Computed properties of CdSiAs2 (R3m)

The starting structure is that of InAs (F-43m), with In replaced by equal parts of Cd and Si in one ordered arrangement.

How was it computed?
VASP relaxed the cell in PBE, with PBE PAW potentials (Si, As, Cd), a 450 eV cutoff, Gaussian smearing of 0.1 eV. A copy was also relaxed with the machine-learned potential PET-OMat-S.

Computing times, on virtual CPUs of a shared server
Method | k-points | One run
PBE (VASP) | 11×11×11 | 95 s on 1 CPU
PET-OMat-S | n/a | under 1 s on 1 CPU
One run is the wall time to compute the 4-atom cell from scratch, at fixed geometry with those k-points, plus any analysis of its bands, orbitals and charges, which differs between methods.

The density of states is a broadened average over interpolated bands, and can be 20% or more from the value at the Fermi level itself. The Fermi velocity is from interpolated bands, which at times puts it 10 to 20% too low.

Where are the atoms?
The crystal is trigonal (R3m). Its primitive cell in POSCAR format:
CdSiAs2
1.0
-4.1606 0 0
2.0803 -3.6032 0
2.0803 1.2011 6.8622
Si As Cd
1 2 1
Direct
0.2378 0.6189 0.8566
0.9923 0.9962 0.9885
0.0139 0.507 0.5209
0.256 0.128 0.384

What does the calculation predict?
Property | PBE | PET-OMat-S
Formation energy (eV/atom) | 0.043 | 0.041
Volume per atom (Å³) | 25.72 | 25.76
Bulk modulus (GPa) | n/a | 51
Density of states at E_F (states/eV per atom) | 0.30 | n/a
Mean Fermi velocity (10⁵ m/s) | 3.7 | n/a

It has no band gap in PBE.

What has been measured?
A sample of this composition has been made, with a cell that fits I-42d (quoted by Martinez et al., 2015).

What is known of its stability?
At 0 K, PET-OMat-S finds a vibration that is very soft or unstable. In PBE it is unstable against its elements.